Relaxed structures: Ca6GeO8

One point defect at a time was put into Ca6GeO8: Ge-on-Ca antisite; Li interstitial. The perfect cell has 30 atoms. Its lattice was held, and the atoms relaxed.

Ca6GeO8 (Fm-3m), relaxed in r2SCAN+D3(BJ)-ATM:
{"group": "Fm-3m", "cell": {"a": 9.371}, "sites": [["Ca", "24d", 0, 0.25, 0.25], ["Ge", "4a", 0, 0, 0], ["O", "8c", 0.25, 0.25, 0.25], ["O", "24e", 0, 0, 0.2095]]}

A neutral Ge-on-Ca antisite in Ca6GeO8 (Fm-3m), 30-atom cell, relaxed in HSE06:
30
Lattice="4.6997 0 4.6997 4.6997 0 -4.6997 0 9.3993 0" pbc="T T T"
O 4.699 9.188 -2.865
Ca 4.699 6.977 -2.447
Ca 2.479 0.045 -2.334
Ca 6.918 0.045 -2.334
Ge 4.699 2.609 -1.987
O 4.699 4.548 -1.967
O 4.699 2.768 -0.074
O 4.699 6.648 -0.062
O 2.77 4.71 0.018
O 6.627 4.71 0.018
Ca 2.342 7.084 -0.026
Ca 7.056 7.084 -0.026
O 1.985 9.396 -0.023
O 7.413 9.396 -0.023
Ca 2.177 2.365 0.062
Ca 7.221 2.365 0.062
Ge 4.699 4.77 0.084
O 4.699 4.7 1.966
Ca 4.699 2.248 2.284
O 2.335 7.035 2.326
O 7.062 7.035 2.326
Ca 4.699 7.117 2.308
O 2.415 2.414 2.412
O 6.983 2.414 2.412
Ca 2.408 4.704 2.381
Ca 6.99 4.704 2.381
O 4.699 9.354 2.685
O 4.699 1.876 4.542
O 4.699 7.351 4.602
Ge 4.699 9.368 4.645

A neutral Ge-on-Ca antisite in Ca6GeO8 (Fm-3m), 30-atom cell, relaxed in PBEsol:
30
Lattice="4.6801 0 4.6801 4.6801 0 -4.6801 0 9.3602 0" pbc="T T T"
O 4.679 9.176 -2.815
Ca 4.679 6.956 -2.421
Ca 2.453 0.039 -2.323
Ca 6.905 0.039 -2.323
Ge 4.679 2.564 -2.036
O 4.679 4.555 -1.974
O 4.679 2.73 -0.073
O 4.679 6.64 -0.053
O 2.734 4.689 0.015
O 6.624 4.689 0.015
Ca 2.333 7.05 -0.021
Ca 7.025 7.05 -0.021
O 1.991 9.359 -0.016
O 7.367 9.359 -0.016
Ca 2.19 2.356 0.05
Ca 7.169 2.356 0.05
Ge 4.679 4.74 0.071
O 4.679 4.674 1.974
Ca 4.679 2.25 2.274
O 2.329 7.009 2.321
O 7.03 7.009 2.321
Ca 4.679 7.079 2.304
O 2.399 2.393 2.393
O 6.96 2.393 2.393
Ca 2.388 4.682 2.367
Ca 6.971 4.682 2.367
O 4.679 9.321 2.662
O 4.679 1.899 4.536
O 4.679 7.315 4.599
Ge 4.679 9.334 4.634

A neutral Ge-on-Ca antisite in Ca6GeO8 (Fm-3m), 30-atom cell, relaxed in r2SCAN:
30
Lattice="4.6998 0 4.6998 4.6998 0 -4.6998 0 9.3996 0" pbc="T T T"
O 4.699 9.185 -2.864
Ca 4.699 6.971 -2.447
Ca 2.48 0.046 -2.332
Ca 6.918 0.046 -2.332
Ge 4.699 2.603 -1.992
O 4.699 4.549 -1.972
O 4.699 2.764 -0.073
O 4.699 6.652 -0.063
O 2.765 4.711 0.019
O 6.633 4.711 0.019
Ca 2.342 7.085 -0.026
Ca 7.056 7.085 -0.026
O 1.991 9.398 -0.021
O 7.407 9.398 -0.021
Ca 2.18 2.368 0.062
Ca 7.218 2.368 0.062
Ge 4.699 4.77 0.085
O 4.699 4.7 1.972
Ca 4.699 2.25 2.28
O 2.336 7.037 2.326
O 7.062 7.037 2.326
Ca 4.699 7.116 2.306
O 2.42 2.414 2.413
O 6.978 2.414 2.413
Ca 2.406 4.705 2.383
Ca 6.992 4.705 2.383
O 4.699 9.355 2.681
O 4.699 1.88 4.543
O 4.699 7.343 4.602
Ge 4.699 9.368 4.645

A neutral Ge-on-Ca antisite in Ca6GeO8 (Fm-3m), 30-atom cell, relaxed in r2SCAN+D3(BJ)-ATM:
30
Lattice="4.6857 0 4.6857 4.6857 0 -4.6857 0 9.3714 0" pbc="T T T"
O 4.685 9.16 -2.85
Ca 4.685 6.949 -2.44
Ca 2.47 0.046 -2.324
Ca 6.9 0.046 -2.324
Ge 4.685 2.585 -1.995
O 4.685 4.536 -1.969
O 4.685 2.751 -0.074
O 4.685 6.635 -0.063
O 1.989 0 -0.02
O 7.381 0 -0.02
O 2.752 4.697 0.019
O 6.617 4.697 0.019
Ca 2.336 7.064 -0.025
Ca 7.034 7.064 -0.025
Ca 2.177 2.363 0.063
Ca 7.192 2.363 0.063
Ge 4.685 4.754 0.082
O 4.685 4.684 1.968
Ca 4.685 2.246 2.273
O 2.33 7.017 2.32
O 7.04 7.017 2.32
Ca 4.685 7.093 2.298
O 2.409 2.406 2.406
O 6.96 2.406 2.406
Ca 2.396 4.691 2.376
Ca 6.973 4.691 2.376
O 4.685 9.329 2.67
O 4.685 1.879 4.531
O 4.685 7.32 4.589
Ge 4.685 9.341 4.632

A neutral Li interstitial in Ca6GeO8 (Fm-3m), 30-atom cell, spin-polarized, relaxed in HSE06:
31
Lattice="4.6997 0 4.6997 4.6997 0 -4.6997 0 9.3993 0" pbc="T T T"
O 4.671 0 -2.761
Ca 4.665 2.312 -2.369
O 7.011 2.346 -2.368
Ca 4.665 7.088 -2.369
O 7.011 7.054 -2.368
Ca 7.032 0 -2.348
Ca 7.096 4.7 -2.283
O 4.675 4.7 -2.048
Ge 4.499 4.7 -0.181
Li 9.135 4.704 -0.244
O 1.918 0 -0.009
O 7.431 0 -0.011
Ge 9.369 0.001 -0.011
O 9.378 1.988 -0.001
Ca 2.311 2.312 -0.015
Ca 7.031 2.369 -0.008
O 4.652 2.674 -0.027
O 2.631 4.7 -0.005
O 7.324 4.7 0.028
O 4.652 6.725 -0.027
Ca 7.031 7.031 -0.008
Ca 2.311 7.088 -0.015
O 9.378 7.409 -0.001
Ca 6.999 0 2.32
O 7.017 2.332 2.337
Ca 6.956 4.7 2.276
O 7.017 7.067 2.337
Ca 4.671 2.369 2.352
Ca 4.671 7.031 2.351
O 4.708 4.7 2.645
O 4.669 0 2.751

A neutral Li interstitial in Ca6GeO8 (Fm-3m), 30-atom cell, spin-polarized, relaxed in PBEsol (doubtful):
31
Lattice="4.6801 0 4.6801 4.6801 0 -4.6801 0 9.3602 0" pbc="T T T"
O 4.653 0 -2.731
Ca 4.649 2.308 -2.354
O 6.985 2.333 -2.356
O 6.985 7.027 -2.356
Ca 4.649 7.052 -2.355
Ca 7.001 0 -2.339
Ca 7.042 4.68 -2.298
O 4.66 4.68 -2.063
Li 9.102 4.685 -0.238
Ge 4.51 4.68 -0.15
O 1.929 0 -0.007
O 7.384 0 -0.008
Ge 9.332 0 -0.008
O 9.34 2.017 -0.001
Ca 2.306 2.308 -0.011
Ca 7 2.35 -0.007
O 4.648 2.659 -0.012
O 2.597 4.68 0
O 7.226 4.68 0.014
O 4.648 6.701 -0.013
Ca 6.999 7.011 -0.008
Ca 2.306 7.052 -0.011
O 9.339 7.341 -0.001
Ca 6.978 0 2.318
Ca 4.653 2.35 2.34
O 6.992 2.326 2.332
Ca 6.942 4.68 2.282
Ca 4.653 7.011 2.339
O 6.992 7.034 2.332
O 4.675 4.68 2.566
O 4.652 0 2.724

A neutral Li interstitial in Ca6GeO8 (Fm-3m), 30-atom cell, spin-polarized, relaxed in r2SCAN:
31
Lattice="4.6998 0 4.6998 4.6998 0 -4.6998 0 9.3996 0" pbc="T T T"
O 4.671 0 -2.757
Ca 4.665 2.312 -2.368
O 7.011 2.347 -2.369
Ca 4.665 7.088 -2.368
O 7.011 7.053 -2.369
Ca 7.031 0 -2.349
Ca 7.095 4.7 -2.285
O 4.675 4.7 -2.054
Ge 4.502 4.7 -0.178
Li 9.152 4.705 -0.228
O 1.922 0 -0.009
O 7.426 0 -0.011
Ge 9.368 0 -0.011
O 9.377 1.998 -0.002
Ca 2.311 2.312 -0.015
Ca 7.029 2.369 -0.009
O 4.653 2.666 -0.027
O 2.626 4.7 -0.005
O 7.323 4.7 0.027
O 4.653 6.733 -0.027
Ca 7.029 7.032 -0.009
Ca 2.311 7.088 -0.015
O 9.377 7.399 -0.003
Ca 7 0 2.32
O 7.017 2.334 2.337
Ca 4.671 2.369 2.349
Ca 6.958 4.7 2.278
Ca 4.671 7.032 2.349
O 7.017 7.066 2.337
O 4.707 4.7 2.643
O 4.669 0 2.746

A neutral Li interstitial in Ca6GeO8 (Fm-3m), 30-atom cell, spin-polarized, relaxed in r2SCAN+D3(BJ)-ATM:
31
Lattice="4.6857 0 4.6857 4.6857 0 -4.6857 0 9.3714 0" pbc="T T T"
O 4.656 0 -2.746
Ca 4.65 2.306 -2.361
O 6.989 2.34 -2.362
O 6.989 7.032 -2.362
Ca 4.65 7.065 -2.361
Ca 7.009 0 -2.343
Ca 7.072 4.686 -2.28
O 4.662 4.686 -2.049
Ge 4.493 4.686 -0.173
Li 9.13 4.686 -0.222
O 1.919 0 -0.01
O 7.4 0 -0.011
Ge 9.34 0.001 -0.011
O 9.349 1.996 -0.003
Ca 2.305 2.306 -0.015
Ca 7.006 2.361 -0.009
O 4.639 2.655 -0.026
O 2.616 4.686 -0.004
O 7.301 4.686 0.027
O 4.639 6.717 -0.026
Ca 7.006 7.011 -0.009
Ca 2.305 7.065 -0.015
O 9.349 7.375 -0.003
Ca 6.979 0 2.313
O 6.996 2.328 2.33
Ca 4.656 2.361 2.341
Ca 6.939 4.686 2.273
Ca 4.656 7.011 2.341
O 6.996 7.044 2.33
O 4.693 4.686 2.635
O 4.654 0 2.734
